Monoclinic Rb2V2OF10 from first principles

The starting structure is that of Cs2Sb2OF10 (P2/c), with Sb replaced by V, and Cs replaced by Rb.

Method
VASP relaxed the atoms and the lattice in PBE+U, with PBE PAW potentials (O, F, V_pv, Rb_sv), a 520 eV cutoff, Gaussian smearing of 0.05 eV, U = 3.25 eV on V d and 4×4×2 k-points along the computed cell's own vectors. r2SCAN was run once at that geometry, with no U, from the same starting spins. The spins are collinear and spin–orbit coupling is left out, so no moment has an orbital part. An atom's moment is the part within a sphere round it, so the atoms' moments needn't add up to the cell's.

Computing times, on virtual CPUs of a shared server
Method | k-points | Work | Runs | Total CPU time
PBE+U (VASP) | 4×4×2 | 1 cell of 30 atoms, relaxed | 4 | 8.1 h
r2SCAN (VASP) | 4×4×2 | 1 cell of 30 atoms, fixed geometry | 1 | 4.8 h
A total includes any relaxation, mostly from another method's geometry, and further runs for band edges, spin states, other properties or references, whose cells and meshes can differ.

The atoms moved far, or the cell changed much in shape, as it relaxed. So its bonds may not be those of the starting structure. The PBE+U formation energy is against the pure elements, each relaxed by the same method but with no U on V. It includes the fitted corrections of Wang et al. (2021) that the Materials Project uses: −0.687 eV for each O, −0.462 eV for each F and −1.700 eV for each V. In a test on known compounds, such values lay typically 0.05 eV per atom from measured enthalpies, and over 0.18 in one case of ten. It doesn't show whether the crystal is stable against other compounds.

Structure
The crystal is monoclinic (P2/c). Its 30-atom cell in fractional coordinates:
a, b, c = 6.703, 5.726, 14.878 Å; α, β, γ = 90°, 104.26°, 90°
O 0.5 0.7711 0.25
O 0.5 0.2289 0.75
F 0.1556 0.008 0.701
F 0.4052 0.5408 0.0924
F 0.1661 0.4696 0.7058
F 0.9467 0.7494 0.4473
F 0.5948 0.4592 0.9076
F 0.0533 0.2506 0.5527
F 0.8339 0.4696 0.7942
F 0.1556 0.992 0.201
F 0.8339 0.5304 0.2942
F 0.5948 0.5408 0.4076
F 0.9467 0.2506 0.9473
F 0.605 0.9814 0.4118
F 0.8444 0.992 0.299
F 0.395 0.0186 0.5882
F 0.1661 0.5304 0.2058
F 0.8444 0.008 0.799
F 0.0533 0.7494 0.0527
F 0.605 0.0186 0.9118
F 0.4052 0.4592 0.5924
F 0.395 0.9814 0.0882
V 0.7174 0.2385 0.8495
V 0.7174 0.7615 0.3495
V 0.2826 0.2385 0.6505
V 0.2826 0.7615 0.1505
Rb 0.7802 0.2622 0.113
Rb 0.7802 0.7378 0.613
Rb 0.2198 0.7378 0.887
Rb 0.2198 0.2622 0.387

Spin moments in μB, in the same order of atoms:
PBE+U: 0.00 0.00 0.00 0.00 0.00 0.00 0.00 0.00 0.00 0.00 0.00 0.00 0.00 0.00 0.00 0.00 0.00 0.00 0.00 0.00 0.00 0.00 0.00 0.00 0.00 0.00 0.00 0.00 0.00 0.00
r2SCAN: 0.00 0.00 0.00 0.00 0.00 0.00 0.00 0.00 0.00 0.00 0.00 0.00 0.00 0.00 0.00 0.00 0.00 0.00 0.00 0.00 0.00 0.00 0.00 0.00 0.00 0.00 0.00 0.00 0.00 0.00

Results
Property | Method and value
Net spin moment of the 30-atom cell | PBE+U gives 0.00 μB, r2SCAN gives 0.00 μB
Formation energy | PBE+U gives −2.969 eV/atom
Volume | PBE+U gives 18.45 Å³ per atom

In PBE+U the state given has no atom with a moment of 0.1 μB or more, and a gap at the computed k-points. Its spins started with sizes of 3 μB on V. The crystal was first relaxed from a start with parallel spins, and two other patterns of signs were then tried at that geometry. Both ended with much the same moments as the first. An order that wasn't tried may lie lower. The relaxation kept the symmetry of the atoms and their starting spins. Any distortions of under 0.02 Å were then averaged out.